Ba4NiSbO8 (Cmmm)

The starting structure is a calculated one, made by putting other elements into a structure from the Materials Project or the Crystallography Open Database and relaxing it with the learned potential PET-OMat.

The geometry is from r2SCAN (VASP, 520 eV cutoff) under symmetry constraints. Single-point runs followed with the hybrid HSE06 (VASP). Values from PBEsol (VASP) follow a separate relaxation.

Computing times, on virtual CPUs of a shared Intel Xeon server
Method | k-points | One run
r2SCAN (VASP) | 6×6×5 | not given
r2SCAN (GPAW) | 6×6×5 | 20 min on 8 CPUs
PBEsol (VASP) | 6×6×5 | not given
TASK (VASP) | 6×6×5 | not given
B3PW91 (VASP) | 3×3×3 | not given
HSE06 (VASP) | 3×3×3 | not given
PBEsol+DMFT (w2dynamics) | 6×6×6 | not given
One run is the wall time to compute the 14-atom cell from scratch, at fixed geometry with those k-points, plus any analysis of its bands, orbitals and charges, which differs between methods. DMFT's k-points and times are for primitive cells, which can have fewer atoms, and one run covers its bands and all the iterations of its loop.

Spin-orbit coupling is left out of the properties listed below, though the crystal holds Sb. The spins were started parallel, and another order may lie lower.

The crystal is orthorhombic (Cmmm). Its primitive cell in POSCAR format:
Ba4NiSbO8
1.0
2.8835 -6.548 0
2.8835 6.548 0
0 0 5.7545
O Ni Sb Ba
8 1 1 4
Direct
0.8523 0.1477 0
0.1477 0.8523 0
0.6528 0.3472 0.5
0.3472 0.6528 0.5
0.255 0.255 0.254
0.745 0.745 0.746
0.745 0.745 0.254
0.255 0.255 0.746
0 0 0
0.5 0.5 0.5
0.6457 0.3543 0
0.3543 0.6457 0
0.8576 0.1424 0.5
0.1424 0.8576 0.5

Property | Method and value
Band gap (eV) | r2SCAN gives 0.48, HSE06 gives 1.61, PBEsol gives 0.00
Formation energy (eV/atom) | r2SCAN gives −2.440, PBEsol gives −2.253
Spin moment per atom (μB) | r2SCAN gives 0.07, HSE06 gives 0.07, PBEsol gives 0.07
Volume per atom (Å³) | r2SCAN gives 15.52, PBEsol gives 15.17
Harmonic-mean electron mass (m_e) | r2SCAN gives 1.511

In r2SCAN the valence edge is mainly O p and Ni d; the conduction edge is mainly Ni d and O p. Dynamical mean-field theory (PBEsol+DMFT in w2dynamics; U = 8.9 eV and J = 0.93 eV on Ni d; a static U of 8 eV on O p and 2 eV on Sb p) describes the paramagnet at 600 K. Such results depend on U and J, and a gap is typically 0.6 eV off. The paramagnet is an insulator, whose states are 55% Ni d just below the gap and 37% just above. It has a gap of about 0.3 eV and unscreened d moments of up to 1.1 μB.

At 0 K, the machine-learned potential SevenNet-0 finds no imaginary vibration in a supercell of 28 atoms.